Crystal record: Ag3Cu4 (R3)

The starting structure is a calculated one from the Open Quantum Materials Database.

Structure relaxed by r2SCAN in our DFT code. Relaxed separately: PBEsol (our DFT code), the machine-learned potential PET-OMAD-S and the hybrid HSE12s (our DFT code).

Computing times, on virtual CPUs of a shared Intel Xeon server
Method | k-points | One run
r2SCAN (our DFT code) | 8×8×8 | 1.9 min on 2 CPUs
r2SCAN (VASP) | 8×8×8 | not given
PBEsol (our DFT code) | 8×8×8 | 2 min on 1 CPU
SCAN+rVV10 (VASP) | 8×8×8 | not given
r2SCAN (our DFT code, second run) | 8×8×8 | 2.1 min on 2 CPUs
HSE12s (our DFT code) | 8×8×8 | 3.3 min on 8 CPUs
HSE06 (our DFT code) | 8×8×8 | 3.8 min on 8 CPUs
PET-OMAD-S | n/a | under 1 s on 1 CPU
One run is the wall time to compute the 7-atom cell from scratch, at fixed geometry with those k-points, plus any analysis of its bands, orbitals and charges, which differs between methods.

HSE12s tends to make a metal's bands too wide and its moments too large, so a GGA is often nearer to measurement. HSE12s is a refit of the screened hybrid HSE06, with more exact exchange of half the range. The density of states is a broadened average over interpolated bands, and can be 20% or more from the value at the Fermi level itself. The k-mesh alone can make changes of about 3% in the density of states, so its trend here is hardly resolved.

The crystal is trigonal (R3). Its primitive cell in extended XYZ format, in Å:
7
Lattice="3.5791 -2.0664 -2.216 -3.5791 -2.0664 -2.216 0 4.1328 -2.216" pbc="T T T"
Cu 0 0 -6.638
Cu 0.972 -1.143 -2.047
Cu 0.504 1.413 -2.047
Cu -1.476 -0.27 -2.047
Ag -0.447 -1.533 -4.295
Ag 1.551 0.38 -4.295
Ag -1.104 1.153 -4.295

Formation energy (eV/atom): r2SCAN gives 0.122, PBEsol gives 0.104, PET-OMAD-S gives 0.098
Bulk modulus (GPa): PBEsol gives 140, PET-OMAD-S gives 135
Density of states within 0.4 eV of E_F (states/eV per atom): r2SCAN gives 0.27, PBEsol gives 0.29, HSE12s gives 0.23

At 0 K, PBEsol finds no imaginary vibration at the zone centre. In r2SCAN it is unstable against its elements.